Relaxed structures: LaZnAl

In LaZnAl, every Al atom was replaced by Si, Ga or Ge. Each began in the structure of LaZnAl, and the atoms and the lattice relaxed within its symmetry.

LaZnAl (Ima2), relaxed in r2SCAN:
{"group": "Ima2", "cell": {"a": 4.711, "b": 7.591, "c": 7.744}, "sites": [["Al", "4b", 0.25, 0.0901, 0.6932], ["La", "4b", 0.25, 0.7078, 0.4998], ["Zn", "4b", 0.25, 0.0846, 0.3166]]}

LaZnAl (Ima2), relaxed in PBEsol:
{"group": "Ima2", "cell": {"a": 4.659, "b": 7.487, "c": 7.644}, "sites": [["Al", "4b", 0.25, 0.0915, 0.6916], ["La", "4b", 0.25, 0.7032, 0.4998], ["Zn", "4b", 0.25, 0.0838, 0.3182]]}

LaZnSi (Imma), relaxed in PBEsol:
{"group": "Imma", "cell": {"a": 4.107, "b": 8.672, "c": 7.285}, "sites": [["La", "4a", 0, 0, 0], ["Si", "4e", 0, 0.25, 0.6655], ["Zn", "4e", 0, 0.25, 0.3362]]}

LaZnGe (Imma), relaxed in PBEsol:
{"group": "Imma", "cell": {"a": 4.269, "b": 8.573, "c": 7.368}, "sites": [["Ge", "4e", 0, 0.25, 0.6581], ["La", "4a", 0, 0, 0], ["Zn", "4e", 0, 0.25, 0.326]]}

LaZnGa (Ima2), held on the lattice of LaZnAl, relaxed in r2SCAN:
{"group": "Ima2", "cell": {"a": 4.712, "b": 7.59, "c": 7.744}, "sites": [["Ga", "4b", 0.25, 0.0902, 0.6982], ["La", "4b", 0.25, 0.7179, 0.502], ["Zn", "4b", 0.25, 0.0841, 0.3094]]}

LaZnGa (Ima2), held on the lattice of LaZnAl, relaxed in PBEsol:
{"group": "Ima2", "cell": {"a": 4.659, "b": 7.488, "c": 7.644}, "sites": [["Ga", "4b", 0.25, 0.5904, 0.6956], ["La", "4b", 0.25, 0.2123, 0.5017], ["Zn", "4b", 0.25, 0.5837, 0.3123]]}
